Trigonal Hf3ZrCN2 from first principles

The starting structure is that of Hf4N3 (R3m), with 1/4 of the Hf replaced by Zr and 1/3 of the N replaced by C in one ordered arrangement.

Our DFT code relaxed the cell in r2SCAN, with our DFT code's soft PAW datasets, plane waves to 500 eV, Gaussian smearing of 0.1 eV. That geometry also served for the hybrid HSE06 (our DFT code). A copy was also relaxed with PBEsol (our DFT code) and the machine-learned potential MACE-MPA-0.

Computing times, on virtual CPUs of a shared AMD EPYC server
Method | k-points | One run
r2SCAN (our DFT code) | 13×13×13 | 3.1 min on 4 CPUs
r2SCAN (VASP) | 13×13×13 | not given
PBEsol (our DFT code) | 13×13×13 | 1.9 min on 2 CPUs
TASK (VASP) | 13×13×13 | not given
r2SCAN+SOC (our DFT code) | 13×13×13 | 4.5 min on 4 CPUs
HSE06 (our DFT code) | 12×12×12 | 5 min on 16 CPUs
MACE-MPA-0 | n/a | under 1 s on 1 CPU
One run is the wall time to compute the 7-atom cell from scratch, at fixed geometry with those k-points, plus any analysis of its bands, orbitals and charges, which differs between methods.

The formation energy's elemental references include diamond-cubic C. HSE06 tends to make a metal's bands too wide and its moments too large, so a GGA is often nearer to measurement. The density of states is a broadened average over interpolated bands, and can be 20% or more from the value at the Fermi level itself.

The crystal is trigonal, R3m (No. 160, hexagonal axes), with a = 3.236 Å, c = 31.813 Å. Its sites are C 3a (0, 0, 0.4977); N 3a (0, 0, 0.0025), 3a (0, 0, 0.9176); Zr 3a (0, 0, 0.2066); Hf 3a (0, 0, 0.6256), 3a (0, 0, 0.3733), 3a (0, 0, 0.7918).

Property | r2SCAN | HSE06 | PBEsol | MACE-MPA-0
Formation energy (eV/atom) | −1.408 | n/a | −1.362 | −1.302
Volume per atom (Å³) | 13.74 | n/a | 13.43 | 13.73
Bulk modulus (GPa) | n/a | n/a | n/a | 214
Density of states at E_F (states/eV per atom) | 0.53 | 0.44 | 0.56 | n/a

It has no band gap in r2SCAN, and the states at the Fermi level are mainly Hf d. It has none in HSE06 either.

At 0 K, MACE-MPA-0 finds no imaginary vibration in a supercell of 28 atoms.